Relaxed structures: K2RbCl3

In K2RbCl3, one Cl atom in 15 (next to 2 K and 4 Rb) was replaced by S or Br. All runs used one cell of 30 atoms, in which the atoms and the lattice relaxed.

K2RbCl3 (I4/mmm), relaxed in PBEsol (Quantum ESPRESSO):
{"group": "I4/mmm", "cell": {"a": 4.486, "c": 18.979}, "sites": [["Cl", "2b", 0, 0, 0.5], ["Cl", "4e", 0, 0, 0.1698], ["K", "4e", 0, 0, 0.3328], ["Rb", "2a", 0, 0, 0]]}

S substituting for Cl (next to 2 K and 4 Rb) in K2RbCl3 (I4/mmm), 1 in 15, spin-polarized, relaxed in PBEsol (Quantum ESPRESSO):
{"group": "I4/m", "cell": {"a": 10.044, "c": 19.034}, "sites": [["Cl", "4e", 0, 0, 0.1687], ["Cl", "8h", 0.1012, 0.6997, 0], ["Cl", "16i", 0.1006, 0.6987, 0.3301], ["K", "4e", 0, 0, 0.3307], ["K", "16i", 0.1009, 0.6996, 0.1675], ["Rb", "2a", 0, 0, 0], ["Rb", "8h", 0.1011, 0.6966, 0.5], ["S", "2b", 0, 0, 0.5]]}

Br substituting for Cl (next to 2 K and 4 Rb) in K2RbCl3 (I4/mmm), 1 in 15, relaxed in PBEsol (Quantum ESPRESSO):
{"group": "I4/m", "cell": {"a": 10.076, "c": 19.035}, "sites": [["Br", "2b", 0, 0, 0.5], ["Cl", "4e", 0, 0, 0.1686], ["Cl", "8h", 0.1033, 0.7018, 0], ["Cl", "16i", 0.1002, 0.6989, 0.33], ["K", "4e", 0, 0, 0.3297], ["K", "16i", 0.1013, 0.6997, 0.1672], ["Rb", "2a", 0, 0, 0], ["Rb", "8h", 0.101, 0.6924, 0.5]]}
